Computed properties of Na2ZnBr2I2 (P1)

Na2ZnBr2I2 was modelled from Ag2HgBr2I2 (P1) by replacing Hg by Zn, then replacing Ag by Na.

We optimised the atoms and lattice with plane-wave PBEsol in our DFT code. For comparison we relaxed it with the hybrid HSE06 (our DFT code) and the machine-learned potential PET-MAD-S 1.6.

Computing times, on virtual CPUs of a shared AMD EPYC server
Method | k-points | One run
PBEsol (our DFT code) | 5×5×4 | 79 s on 1 CPU
r2SCAN (our DFT code) | 5×5×4 | 62 s on 1 CPU
MVS (VASP) | 5×5×4 | not given
RS-DDH (VASP) | 3×3×2 | not given
HSE06 (our DFT code) | 3×3×2 | 1.8 min on 1 CPU
PET-MAD-S 1.6 | n/a | under 1 s on 1 CPU
One run is the wall time to compute the 7-atom cell from scratch, at fixed geometry with those k-points, plus any analysis of its bands, orbitals and charges, which differs between methods. One run of RS-DDH (VASP) leaves out the run for its permittivity. Semilocal runs correct the energies, forces and stresses of HSE06 (our DFT code) for a coarse k-mesh, and a single run's time leaves them out.

Spin-orbit coupling is left out of the properties listed below, though the crystal holds I. The formation energy's elemental references include the Br2 molecule and the I2 molecule. The HSE06 k-mesh is coarse, which can put its gap about 0.05 eV off.

data_Na2ZnBr2I2
_symmetry_space_group_name_H-M 'P1'
_symmetry_Int_Tables_number 1
_cell_length_a 6.333
_cell_length_b 6.454
_cell_length_c 7.576
_cell_angle_alpha 114.97
_cell_angle_beta 112.47
_cell_angle_gamma 90.78
loop_
_atom_site_label
_atom_site_fract_x
_atom_site_fract_y
_atom_site_fract_z
Br1 0.4085 0.8617 0.2277
Br2 0.6207 0.5936 0.765
Na1 0.9984 0.9853 0.0073
Na2 0.2837 0.7476 0.5012
I1 0.1197 0.1819 0.7402
I2 0.8121 0.3979 0.256
Zn1 0.4927 0.5117 0.9956

Method | Band gap (eV) | Formation energy (eV/atom) | Volume per atom (Å³) | Mean static permittivity
PBEsol | 3.29 | −1.212 | 36.24 | 5.1
HSE06 | 4.46 | −1.304 | 39.42 | n/a
PET-MAD-S 1.6 | n/a | −1.390 | 36.64 | n/a

In PBEsol the gap is direct; the valence edge is mainly I p. The hybrid RS-DDH in the program VASP disagrees on the band gap, giving 5.78 eV. Local-orbital PBEsol in the program CP2K has no result, as it failed a test of convergence.

At 0 K, PBEsol finds no imaginary vibration at the zone centre.